Crystal record: Cr4GaTe4Se4 (F-43m)

This crystal was built from Mo4GaTe4Se4 (F-43m) by replacing Mo by Cr.

How was it computed?
We optimised the atoms and lattice with plane-wave PBEsol in VASP, keeping the symmetry. For comparison we relaxed it with the machine-learned potential SevenNet-0 and MS1 (VASP).

Computing times, on virtual CPUs of a shared Intel Xeon server
Method | k-points | One run
PBEsol (VASP) | 5×5×5 | not given
r2SCAN (GPAW) | 5×5×5 | 2.8 min on 6 CPUs
MS1 (VASP) | 5×5×5 | not given
SevenNet-0 | n/a | under 1 s on 1 CPU
PBEsol+DMFT (w2dynamics) | 6×6×6 | not given
One run is the wall time to compute the 13-atom cell from scratch, at fixed geometry with those k-points, plus any analysis of its bands, orbitals and charges, which differs between methods. DMFT's k-points and times are for primitive cells, which can have fewer atoms, and one run covers its bands and all the iterations of its loop.

The properties listed below are for a state with no moment on Cr. MS1 is a meta-GGA “made simple”, with one fitted parameter. The density of states is a broadened average over interpolated bands, and can be 20% or more from the value at the Fermi level itself. A review of the runs doubts the density of states, as a missing or small moment may come from starting with too little spin, or none. A review of the runs doubts the volume per atom and formation energy from MS1 (VASP) and r2SCAN (GPAW), as the run may have ended in a false, metastable or unconverged electronic or spin state.

Where are the atoms?
The crystal is cubic (F-43m). Its primitive cell in POSCAR format:
Cr4GaTe4Se4
1.0
-3.6393 -3.6393 5.1468
0 -7.2786 0
3.6393 -3.6393 5.1468
Ga Se Cr Te
1 4 4 4
Direct
0 0 0
0.372 0.8839 0.372
0.372 0.372 0.8839
0.372 0.372 0.372
0.8839 0.372 0.372
0.5953 0.2141 0.5953
0.5953 0.5953 0.2141
0.5953 0.5953 0.5953
0.2141 0.5953 0.5953
0.8601 0.4197 0.8601
0.8601 0.8601 0.4197
0.8601 0.8601 0.8601
0.4197 0.8601 0.8601

What does the calculation predict?
Property | PBEsol | SevenNet-0 | MS1
Formation energy (eV/atom) | −0.346 | −0.451 | −0.231
Volume per atom (Å³) | 20.97 | 26.30 | 21.67
Bulk modulus (GPa) | n/a | 37 | n/a
Density of states within 0.4 eV of E_F (states/eV per atom) | 0.68 | n/a | 0.74

It has no band gap in PBEsol, and the states at the Fermi level are mainly Cr d. The hybrid HSE06 in the program VASP has no result, as it failed a test of convergence. Dynamical mean-field theory (PBEsol+DMFT in w2dynamics; U = 4.5 eV and J = 0.7 eV on Cr d; a static U of 3 eV on Se p and 2 eV on Te p) describes the paramagnet at 600 K. Such results depend on U and J, and some true Mott insulators stay metals. The paramagnet is a Fermi liquid. It has a mass enhancement of 1.6 and no large unscreened d moment.

What is known of its stability?
At 0 K, SevenNet-0 finds no imaginary vibration at the zone centre.